Crystal record: Ti2Ta2NbVC6 (Amm2)

This crystal was derived from TiTaNbC3 (I4mm; itself made from TaC by substitution) by replacing 50% of the Nb by V in an ordered pattern.

r2SCAN: meta-GGA DFT (VASP), gave the structure
PBEsol: plane-wave DFT (VASP), relaxed for itself
SevenNet-0: machine-learned potential, relaxed for itself

Computing times, on virtual CPUs of a shared Intel Xeon server
Method | k-points | One run
r2SCAN (VASP) | 7×7×7 | not given
r2SCAN (GPAW) | 7×7×7 | 4.2 min on 8 CPUs
PBEsol (VASP) | 7×7×7 | not given
r2SCAN+rVV10 (VASP) | 7×7×7 | not given
SevenNet-0 | n/a | under 1 s on 1 CPU
One run is the wall time to compute the 12-atom cell from scratch, at fixed geometry with those k-points, plus any analysis of its bands, orbitals and charges, which differs between methods.

The formation energy's elemental references include diamond-cubic C. The density of states is a broadened average over interpolated bands, and can be 20% or more from the value at the Fermi level itself.

Formation energy (eV/atom): r2SCAN gives −0.813, PBEsol gives −0.728, SevenNet-0 gives −0.689
Volume per atom (Å³): r2SCAN gives 10.55, PBEsol gives 10.33, SevenNet-0 gives 10.61
Bulk modulus (GPa): SevenNet-0 gives 300
Density of states within 0.4 eV of E_F (states/eV per atom): r2SCAN gives 0.38, PBEsol gives 0.38

It has no band gap in r2SCAN.

At 0 K, SevenNet-0 finds no imaginary vibration in a supercell of 48 atoms. Its r2SCAN energy of mixing from TiTaNbC3 and TiTaVC3 in the I4mm structure is +6 meV/atom.

The crystal is orthorhombic (Amm2). Its primitive cell in extended XYZ format, in Å:
12
Lattice="3.1034 3.1034 0 3.1028 -3.1028 0 -1.5517 -1.5517 -6.5746" pbc="T T T"
C 3.103 0 -2.169
C 0 0 -2.173
C 1.552 1.552 -4.37
C 1.551 -1.551 -4.409
C 1.552 1.552 -0.041
C 3.103 0 -6.571
Ti 0 0 -0.041
Ti 3.103 0 -0.032
V 1.552 1.552 -2.104
Nb 1.551 -1.551 -2.148
Ta 3.103 0 -4.403
Ta 0 0 -4.411